IrPd3Ge2Si2 (Pm)

The starting structure is that of PdSi (Pnma), with 1/2 of the Si replaced by Ge and 1/4 of the Pd replaced by Ir in one ordered arrangement.

Method
We optimised the atoms and lattice with plane-wave r2SCAN in our DFT code, keeping the symmetry. For comparison we relaxed it with PBEsol (our DFT code), the machine-learned potential PET-OMAD-S and the hybrid HSE06 (our DFT code).

Computing times, on virtual CPUs of a shared AMD EPYC server
Method | k-points | One run
r2SCAN (our DFT code) | 7×11×6 | 2.7 min on 1 CPU
r2SCAN (VASP) | 7×11×6 | not given
PBEsol (our DFT code) | 7×11×6 | 1.7 min on 1 CPU
revTPSS (VASP) | 7×11×6 | not given
r2SCAN-L (VASP) | 7×11×6 | not given
HSE06 (our DFT code) | 7×10×6 | 78 s on 8 CPUs
HSEsol (our DFT code) | 7×10×6 | 77 s on 8 CPUs
PET-OMAD-S | n/a | under 1 s on 1 CPU
One run is the wall time to compute the 8-atom cell from scratch, at fixed geometry with those k-points, plus any analysis of its bands, orbitals and charges, which differs between methods.

HSE06 tends to make a metal's bands too wide and its moments too large, so a GGA is often nearer to measurement. The density of states is a broadened average over interpolated bands, and can be 20% or more from the value at the Fermi level itself.

Structure
data_IrPd3Ge2Si2
_symmetry_space_group_name_H-M 'Pm'
_symmetry_Int_Tables_number 6
_cell_length_a 5.615
_cell_length_b 3.51
_cell_length_c 6.207
_cell_angle_alpha 90
_cell_angle_beta 90.43
_cell_angle_gamma 90
loop_
_atom_site_label
_atom_site_fract_x
_atom_site_fract_y
_atom_site_fract_z
Si1 0.327 0.5 0.0827
Si2 0.798 0.5 0.4136
Ge1 0.6788 0 0.9272
Ge2 0.1823 0 0.5737
Pd1 0.5014 0.5 0.6913
Pd2 0.0051 0 0.1941
Pd3 0.0049 0.5 0.8121
Ir1 0.5025 0 0.3052

Stability
At 0 K, PBEsol finds no imaginary vibration at the zone centre, though PET-OMAD-S finds it unstable, with imaginary vibration in a supercell of 64 atoms (down to 77i cm⁻¹).

Properties
Formation energy (eV/atom): r2SCAN gives −0.500, PBEsol gives −0.573, PET-OMAD-S gives −0.574, HSE06 gives −0.636
Bulk modulus (GPa): PBEsol gives 170, PET-OMAD-S gives 160
Density of states within 0.4 eV of E_F (states/eV per atom): r2SCAN gives 0.24, PBEsol gives 0.26, HSE06 gives 0.20
Shear modulus (GPa): PBEsol gives 70, PET-OMAD-S gives 59